Relaxed structures: LiYO2

One point defect at a time was put into LiYO2: O vacancy (4-fold site); Li-on-Y antisite. The perfect cell has 32 atoms. Its lattice was held, and the atoms relaxed.

LiYO2 (P21/c), relaxed in PBE (VASP):
{"group": "P2_1/c", "cell": {"a": 6.248, "b": 6.13, "c": 6.347, "beta": 119.89}, "sites": [["Li", "4e", 0.2965, 0.659, 0.0731], ["O", "4e", 0.0146, 0.6763, 0.3535], ["O", "4e", 0.4506, 0.1069, 0.7634], ["Y", "4e", 0.2305, 0.1318, 0.9747]]}

A neutral O vacancy (4-fold site) in LiYO2 (P21/c), 32-atom cell, relaxed in PBE (VASP) (doubtful: the result may have an error that comes from the set-up or the analysis):
31
Lattice="-3.1516 0 5.5097 6.2485 6.1303 -0.0126 -6.2485 6.1303 0.0126" pbc="T T T"
Y -1.556 5.292 0.146
Y 4.737 5.306 0.124
Li 1.586 4.049 0.419
Li 1.571 10.147 0.4
O -0.546 1.061 0.825
O -3.575 5.452 1.303
O 2.701 5.46 1.286
O 1.954 8.514 1.448
O -4.279 8.541 1.471
O -1.036 4.129 1.925
O -1.003 10.277 1.958
Li -3.155 7.105 2.348
Li 3.017 7.083 2.384
Y -0.064 2.255 2.617
Y -0.054 8.405 2.644
Y -3.099 3.879 2.904
Y -3.09 9.99 2.892
Li 0.089 5.191 3.073
Li -6.189 5.177 3.152
O -2.142 1.992 3.581
O -2.094 8.121 3.574
O 1.103 3.732 4.025
O -5.118 3.725 4.055
O -5.834 6.791 4.231
O 0.443 6.803 4.21
O -2.628 5.088 4.716
O -2.603 11.191 4.684
Li -4.733 2.087 5.117
Li -4.823 8.256 5.085
Y -7.879 6.936 5.395
Y -1.573 6.924 5.358

A neutral Li-on-Y antisite in LiYO2 (P21/c), 32-atom cell, spin-polarized, relaxed in PBE (VASP):
32
Lattice="-3.1516 0 5.5097 6.2485 6.1303 -0.0126 -6.2485 6.1303 0.0126" pbc="T T T"
Y -1.522 5.356 0.117
Y 4.763 5.353 0.142
Li 1.674 3.957 0.341
Li 1.642 10.28 0.407
O -0.586 1.125 0.824
O -0.519 7.207 0.815
O 2.716 5.475 1.296
O -3.453 5.389 1.36
O 1.986 8.524 1.47
O -4.306 8.624 1.547
O -1.043 4.152 1.967
O -1.01 10.285 1.953
Li -3.495 7.048 2.427
Li 3.06 7.067 2.399
Y -0.073 8.386 2.617
Y -0.053 2.22 2.655
Y -3.086 3.81 2.94
Y -3.087 10.019 2.915
Li -6.166 5.173 3.152
Li 0.046 5.166 3.162
O -2.099 1.96 3.595
O -2.155 8.109 3.571
O -5.413 6.754 3.948
O -5.142 3.703 4.078
O 1.115 3.747 4.077
O 0.411 6.792 4.207
O -2.578 5.015 4.736
O -2.608 11.23 4.679
Li -4.672 8.201 5.046
Li -4.802 2.118 5.138
Li -2.101 0.867 5.185
Y -1.621 6.925 5.38
